Crystal record: WSiC2 (P63mc)

This crystal was derived from MoSiC2 (P63mc; itself made from SiC by substitution) by replacing Mo by W.

The geometry is from PBEsol (our DFT code, 420 eV cutoff) under symmetry constraints. Values from the machine-learned potential PET-OMat-S and PBE (VASP) follow a separate relaxation.

Computing times, on virtual CPUs of a shared Intel Xeon (Granite Rapids) server
Method | k-points | One run
PBEsol (our DFT code) | 14×14×3 | 36 s on 1 CPU
PBE (VASP) | 14×14×3 | not given
r2SCAN+rVV10+SOC (our DFT code) | 14×14×3 | 3.4 min on 2 CPUs
PET-OMat-S | n/a | 1.2 s on 1 CPU
One run is the wall time to compute the 8-atom cell from scratch, at fixed geometry with those k-points, plus any analysis of its bands, orbitals and charges, which differs between methods.

The density of states is a broadened average over interpolated bands, and can be 20% or more from the value at the Fermi level itself. The formation energy's elemental references include diamond-cubic C.

The crystal is hexagonal (P63mc). Its primitive cell in extended XYZ format, in Å:
8
Lattice="3.086 0 0 -1.543 2.6726 0 0 0 11.1833" pbc="T T T"
C 1.543 0.891 8.283
C 0 1.782 2.691
C 0 0 5.766
C 0 0 0.174
Si 0 0 7.711
Si 0 0 2.12
W 1.543 0.891 10.403
W 0 1.782 4.812

Formation energy (eV/atom): PBEsol gives 0.295, PET-OMat-S gives 0.282, PBE gives 0.275
Volume per atom (Å³): PBEsol gives 11.53, PET-OMat-S gives 11.72, PBE gives 11.79
Bulk modulus (GPa): PBEsol gives 235, PET-OMat-S gives 216
Density of states at E_F (states/eV per atom): PBEsol gives 0.36, PBE gives 0.37
Shear modulus (GPa): PBEsol gives 114, PET-OMat-S gives 88
Highest phonon at Γ (cm⁻¹): PBEsol gives 781, PET-OMat-S gives 795

It has no band gap in PBEsol, and the states at the Fermi level are mainly W d.

At 0 K, PBEsol finds no imaginary vibration at the zone centre. In PBEsol it is unstable against its elements.